Relaxed structures: Li2BaCaAs2

In Li2BaCaAs2, a fraction x of the As atoms was replaced by Sb. Every composition used one cell of 12 atoms with 4 of these sites, and the atoms and the lattice relaxed.

Li4Ba2Ca2SbAs3 (Cm), relaxed in PBEsol (doubtful: it relaxed to a cell whose proportions differ from the given one's by over 8%):
{"group": "Cm", "cell": {"a": 17.685, "b": 4.572, "c": 7.93, "beta": 116.62}, "sites": [["As", "2a", 0.141, 0, 0.8074], ["As", "2a", 0.1436, 0.5, 0.31], ["As", "2a", 0.3595, 0.5, 0.1923], ["Ba", "2a", 0.0015, 0.5, 0.4946], ["Ba", "2a", 0.0033, 0, 0.0118], ["Ca", "2a", 0.2479, 0, 0.2375], ["Ca", "2a", 0.2484, 0.5, 0.7597], ["Li", "2a", 0.1534, 0.5, 0.9881], ["Li", "2a", 0.1659, 0, 0.4977], ["Li", "2a", 0.3318, 0.5, 0.4895], ["Li", "2a", 0.3409, 0, 0.0154], ["Sb", "2a", 0.3628, 0, 0.6959]]}

Li4Ba2Ca2SbAs3 (Cm), relaxed in r2SCAN:
{"group": "Cm", "cell": {"a": 17.989, "b": 4.606, "c": 7.992, "beta": 116.34}, "sites": [["As", "2a", 0.1408, 0, 0.8077], ["As", "2a", 0.1435, 0.5, 0.3094], ["As", "2a", 0.3591, 0.5, 0.1918], ["Ba", "2a", 0.0017, 0.5, 0.4953], ["Ba", "2a", 0.0033, 0, 0.0111], ["Ca", "2a", 0.2478, 0, 0.2367], ["Ca", "2a", 0.2484, 0.5, 0.7606], ["Li", "2a", 0.1528, 0.5, 0.9878], ["Li", "2a", 0.1659, 0, 0.4974], ["Li", "2a", 0.3322, 0.5, 0.4896], ["Li", "2a", 0.3427, 0, 0.0177], ["Sb", "2a", 0.3617, 0, 0.695]]}

Li2BaCaSbAs (C2/m), relaxed in PBEsol (doubtful: it relaxed to a cell whose proportions differ from the given one's by over 8%):
{"group": "C2/m", "cell": {"a": 17.844, "b": 4.651, "c": 8.057, "beta": 116.81}, "sites": [["As", "4i", 0.1062, 0, 0.4384], ["Ba", "4i", 0.248, 0.5, 0.7337], ["Ca", "2a", 0, 0, 0], ["Ca", "2d", 0, 0.5, 0.5], ["Li", "4i", 0.0851, 0.5, 0.2599], ["Li", "4i", 0.0878, 0, 0.7444], ["Sb", "4i", 0.1136, 0.5, 0.9474]]}

Li2BaCaSbAs (C2/m), relaxed in r2SCAN:
{"group": "C2/m", "cell": {"a": 18.165, "b": 4.69, "c": 8.124, "beta": 116.55}, "sites": [["As", "4i", 0.1063, 0, 0.4388], ["Ba", "4i", 0.2482, 0.5, 0.7346], ["Ca", "2a", 0, 0, 0], ["Ca", "2d", 0, 0.5, 0.5], ["Li", "4i", 0.0856, 0.5, 0.261], ["Li", "4i", 0.0885, 0, 0.7445], ["Sb", "4i", 0.1126, 0.5, 0.9463]]}

Li4Ba2Ca2Sb3As (Cm), relaxed in PBEsol (doubtful: it relaxed to a cell whose proportions differ from the given one's by over 8%):
{"group": "Cm", "cell": {"a": 18.063, "b": 4.722, "c": 8.18, "beta": 116.92}, "sites": [["As", "2a", 0.1442, 0, 0.8117], ["Ba", "2a", 0.0012, 0, 0.9942], ["Ba", "2a", 0.0031, 0.5, 0.5092], ["Ca", "2a", 0.2479, 0, 0.2391], ["Ca", "2a", 0.2484, 0.5, 0.7564], ["Li", "2a", 0.1599, 0.5, 0.9859], ["Li", "2a", 0.1649, 0, 0.507], ["Li", "2a", 0.3305, 0.5, 0.4976], ["Li", "2a", 0.3376, 0, 0.0034], ["Sb", "2a", 0.1391, 0.5, 0.3058], ["Sb", "2a", 0.36, 0, 0.6924], ["Sb", "2a", 0.3633, 0.5, 0.1973]]}

Li4Ba2Ca2Sb3As (Cm), relaxed in r2SCAN:
{"group": "Cm", "cell": {"a": 18.389, "b": 4.764, "c": 8.254, "beta": 116.66}, "sites": [["As", "2a", 0.1439, 0, 0.8114], ["Ba", "2a", 0.0012, 0, 0.9945], ["Ba", "2a", 0.003, 0.5, 0.5089], ["Ca", "2a", 0.2477, 0, 0.2382], ["Ca", "2a", 0.2485, 0.5, 0.7571], ["Li", "2a", 0.1594, 0.5, 0.9851], ["Li", "2a", 0.1653, 0, 0.5077], ["Li", "2a", 0.3304, 0.5, 0.4977], ["Li", "2a", 0.3392, 0, 0.0048], ["Sb", "2a", 0.1397, 0.5, 0.3063], ["Sb", "2a", 0.3594, 0, 0.6921], ["Sb", "2a", 0.3624, 0.5, 0.1963]]}
